Relaxed structures: MgSiTe3

Sheets with different numbers of (0001) layers were taken from layered MgSiTe3, stacked as in the bulk. Indices refer to the conventional cell of the ordered crystal (R3m). Each sheet stands free in vacuum, and its atoms and in-plane lattice relaxed.

A sheet of MgSiTe3 (R3m), 1 layer, relaxed in rVV10:
5
Lattice="3.9646 0 0 -1.9823 3.4334 0 0 0 20.0469" pbc="T T F"
Te 0 2.289 6.469
Mg 1.982 1.144 8.192
Te 0 0 10.29
Si 0 2.289 12.042
Te 1.982 1.144 13.554

A sheet of MgSiTe3 (R3m), 2 layers, relaxed in rVV10:
10
Lattice="3.9748 0 0 -1.9874 3.4423 0 0 0 30.3669" pbc="T T F"
Te 0 2.295 6.45
Mg 1.987 1.147 8.171
Te 0 0 10.257
Si 0 2.295 12.031
Te 1.987 1.147 13.538
Te 0 0 16.836
Mg 0 2.295 18.542
Te 1.987 1.147 20.615
Si 0 0 22.372
Te 0 2.295 23.88

A sheet of MgSiTe3 (R3m), 3 layers, relaxed in rVV10:
15
Lattice="3.9808 0 0 -1.9904 3.4475 0 0 0 40.6868" pbc="T T F"
Te 0 2.298 6.481
Mg 1.99 1.149 8.195
Te 0 0 10.282
Si 0 2.298 12.056
Te 1.99 1.149 13.563
Te 0 0 16.823
Mg 0 2.298 18.522
Te 1.99 1.149 20.584
Si 0 0 22.365
Te 0 2.298 23.869
Te 1.99 1.149 27.135
Mg 0 0 28.834
Te 0 2.298 30.903
Si 1.99 1.149 32.66
Te 0 0 34.167
